Relaxed structures: Zr2VRu3Si3

Shear strain was applied to Zr2VRu3Si3 between [100] and [010]. The strain is the decrease of the right angle between them, in hundredths of a radian. Indices refer to the conventional cell of the ordered crystal (Amm2). On the hexagonal axes of the simpler crystal in which V and Zr aren't told apart, [010] is of the type <10-10> and [100] is of the type <0001>. Only the atoms relaxed in the strained cells.

Zr2VRu3Si3 (Amm2), +1.8% shear strain between [100] and [010], spin-polarized, relaxed in PBE (Quantum ESPRESSO):
{"group": "C2", "cell": {"a": 11.219, "b": 6.68, "c": 3.664, "beta": 91.03}, "sites": [["Ru", "2a", 0, 0.2423, 0], ["Ru", "4c", 0.1249, 0.8775, 0.0022], ["Si", "2b", 0, 0.9776, 0.5], ["Si", "4c", 0.1559, 0.5089, 0.9986], ["V", "2b", 0, 0.5821, 0.5], ["Zr", "4c", 0.2052, 0.2127, 0.4981]]}

Zr2VRu3Si3 (Amm2), +3.6% shear strain between [100] and [010], spin-polarized, relaxed in PBE (Quantum ESPRESSO):
{"group": "C2", "cell": {"a": 11.22, "b": 6.68, "c": 3.664, "beta": 92.06}, "sites": [["Ru", "2a", 0, 0.2423, 0], ["Ru", "4c", 0.1249, 0.8774, 0.0043], ["Si", "2b", 0, 0.9778, 0.5], ["Si", "4c", 0.156, 0.5087, 0.9971], ["V", "2b", 0, 0.5824, 0.5], ["Zr", "4c", 0.2052, 0.2126, 0.4962]]}

Zr2VRu3Si3 (Amm2), +5.4% shear strain between [100] and [010], spin-polarized, relaxed in PBE (Quantum ESPRESSO):
{"group": "C2", "cell": {"a": 11.223, "b": 6.68, "c": 3.665, "beta": 93.09}, "sites": [["Ru", "2a", 0, 0.2424, 0], ["Ru", "4c", 0.1249, 0.8772, 0.0064], ["Si", "2b", 0, 0.9782, 0.5], ["Si", "4c", 0.1562, 0.5085, 0.9957], ["V", "2b", 0, 0.5829, 0.5], ["Zr", "4c", 0.2052, 0.2125, 0.4943]]}
